Relaxed structures: WSnS4

A uniaxial stress strained WSnS4 along [010]. Positive strain is tensile. Indices refer to the conventional cell of the ordered crystal (Pmma). The atoms and the rest of the lattice relaxed, so that the only stress is the imposed one.

WSnS4 (Pmma), -0.5% uniaxial strain along [010], relaxed in PBE+D3(BJ):
{"group": "Pmma", "cell": {"a": 11.16, "b": 3.335, "c": 6.43}, "sites": [["S", "4i", 0.1137, 0, 0.1689], ["S", "4j", 0.1129, 0.5, 0.5894], ["Sn", "2e", 0.25, 0, 0.8168], ["W", "2f", 0.25, 0.5, 0.3091]]}

WSnS4 (Pmma), +0.5% uniaxial strain along [010], relaxed in PBE+D3(BJ):
{"group": "Pmma", "cell": {"a": 11.116, "b": 3.368, "c": 6.429}, "sites": [["S", "4i", 0.1135, 0, 0.1679], ["S", "4j", 0.1127, 0.5, 0.5866], ["Sn", "2e", 0.25, 0, 0.816], ["W", "2f", 0.25, 0.5, 0.3066]]}

WSnS4 (Pmma), +1% uniaxial strain along [010], relaxed in PBE+D3(BJ):
{"group": "Pmma", "cell": {"a": 10.81, "b": 3.385, "c": 6.517}, "sites": [["S", "4i", 0.1103, 0, 0.1595], ["S", "4j", 0.1095, 0.5, 0.5711], ["Sn", "2e", 0.25, 0, 0.8147], ["W", "2f", 0.25, 0.5, 0.2954]]}

WSnS4 (Pmma), +1% uniaxial strain along [010], other dimensions held, relaxed in PBE+D3(BJ):
{"group": "Pmma", "cell": {"a": 11.14, "b": 3.385, "c": 6.429}, "sites": [["S", "4i", 0.114, 0, 0.1682], ["S", "4j", 0.113, 0.5, 0.5863], ["Sn", "2e", 0.25, 0, 0.8157], ["W", "2f", 0.25, 0.5, 0.3064]]}
